Relaxed structures: MnS

In MnS, one S atom in 16 was replaced by As or Se. All runs used one cell of 32 atoms, in which the atoms and the lattice relaxed.

As substituting for S in MnS (Cmc21), 1 in 16, spin-polarized, relaxed in PBE:
32
Lattice="0 -6.6731 -6.4428 0 -6.6769 6.4468 -7.7089 -0.0019 6.4448" pbc="T T T"
Mn -0.001 -8.859 -3.246
Mn -1.927 -5.539 -3.12
S -1.927 -7.781 -2.365
Mn -5.814 -7.798 -0.036
Mn -1.927 -7.798 0.008
Mn -3.885 -4.504 0.028
As -1.927 -12.243 0.807
S -3.879 -8.887 0.825
S -5.87 -5.572 0.809
S -1.927 -5.579 0.853
Mn -3.857 -8.918 3.206
Mn -5.804 -5.548 3.199
Mn -3.854 -2.186 3.197
Mn -1.927 -5.55 3.253
S -5.77 -7.762 4.032
S -1.927 -7.792 4.006
S -3.877 -4.413 4.007
S -5.793 -1.087 4.03
S -3.875 -11.106 4.105
S -7.689 -4.431 4.103
Mn -7.693 -11.069 6.378
Mn -1.927 -7.923 6.372
Mn -5.749 -7.8 6.409
Mn -3.871 -4.394 6.376
Mn -7.678 -4.506 6.473
S -3.864 -8.958 7.269
S -7.684 -8.889 7.269
S -5.693 -5.574 7.254
S -7.699 -2.283 7.267
Mn -5.759 -5.55 9.644
Mn -7.707 -8.92 9.651
S -7.686 -4.415 10.452

Se substituting for S in MnS (Cmc21), 1 in 16, spin-polarized, relaxed in PBE:
32
Lattice="0 -6.6466 -6.4117 0 -6.6614 6.4275 -7.8292 -0.0074 6.4196" pbc="T T T"
Mn -1.957 -5.529 -3.09
S -1.957 -7.778 -2.36
Mn -5.877 -7.775 -0.01
Mn -1.957 -7.788 0.022
Mn -3.903 -4.463 -0.001
Mn -0.011 -4.463 -0.001
Se -1.957 -12.21 0.829
S -3.929 -8.857 0.831
S -5.855 -5.557 0.82
S -1.957 -5.559 0.832
Mn -3.922 -8.861 3.212
Mn -7.828 -8.846 3.205
Mn -5.873 -5.534 3.201
Mn -1.957 -5.53 3.219
Mn -3.916 -2.192 3.197
S -3.934 -11.08 4.049
S -5.873 -7.756 4.028
S -1.957 -7.769 4.007
S -7.81 -4.426 4.041
S -3.922 -4.423 3.998
S -5.871 -1.102 4.02
Mn -7.737 -11.059 6.378
Mn -1.957 -7.905 6.378
Mn -5.867 -7.783 6.41
Mn -4.007 -4.405 6.37
S -3.932 -8.902 7.243
S -5.889 -5.564 7.24
S -7.812 -2.248 7.235
S -7.815 -8.865 7.251
Mn -7.822 -8.868 9.632
Mn -5.871 -5.541 9.621
S -7.822 -4.431 10.418
